Computed properties of Ta6VRu (I4/mmm)

The starting structure is a calculated one from the Alexandria database (agm005821349).

r2SCAN: meta-GGA DFT (VASP), gave the structure
PBEsol: plane-wave DFT (Quantum ESPRESSO), relaxed for itself
RPA@r2SCAN: random-phase approximation (VASP), at the r2SCAN geometry
PET-MAD-S 1.6: machine-learned potential, relaxed for itself

Computing times, on virtual CPUs of a shared Intel Xeon server
Method | k-points | One run
r2SCAN (VASP) | 8×8×8 | not given
r2SCAN (GPAW) | 8×8×8 | 11 min on 8 CPUs
PBEsol (Quantum ESPRESSO) | 8×8×8 | not given
SCAN+rVV10 (VASP) | 8×8×8 | not given
RPA@r2SCAN (VASP) | n/a | not given
PET-MAD-S 1.6 | n/a | under 1 s on 1 CPU
PBEsol+DMFT (w2dynamics) | 8×8×8 | not given
One run is the wall time to compute the 8-atom cell from scratch, at fixed geometry with those k-points, plus any analysis of its bands, orbitals and charges, which differs between methods. The RPA's time for a cell covers about twenty starts of its program, on the primitive cell and several k-meshes, which count as one run. DMFT's k-points and times are for primitive cells, which can have fewer atoms, and one run covers its bands and all the iterations of its loop.

The RPA's numerical error is about 5 meV per atom in a crystal with a clear gap and 15 in one without, or at times three times that, so it doesn't resolve smaller differences. The density of states is a broadened average over interpolated bands, and can be 20% or more from the value at the Fermi level itself.

The crystal is tetragonal, I4/mmm (No. 139), with a = 4.548 Å, c = 13.034 Å. Its sites are V 2a (0, 0, 0); Ru 2b (0, 0, 1/2); Ta 4e (0, 0, 0.2457), 8g (0, 1/2, 0.1190).

Property | r2SCAN | PBEsol | RPA@r2SCAN | PET-MAD-S 1.6
Formation energy (eV/atom) | −0.165 | −0.144 | −0.153 | −0.162
Volume per atom (Å³) | 16.85 | 16.43 | n/a | 16.88
Bulk modulus (GPa) | n/a | n/a | n/a | 163
Density of states at E_F (states/eV per atom) | 0.92 | 0.93 | n/a | n/a

It has no band gap in r2SCAN, and the states at the Fermi level are mainly Ta d and V d. Dynamical mean-field theory (PBEsol+DMFT in w2dynamics; U = 4.7 eV and J = 0.62 eV on Ru d; U = 4.9 eV and J = 0.64 eV on V d) describes the paramagnet at 600 K. Such results depend on U and J. The paramagnet is a Fermi liquid. It has a mass enhancement of 1.2 and no large unscreened d moment.

At 0 K, PET-MAD-S 1.6 finds no imaginary vibration in a supercell of 64 atoms.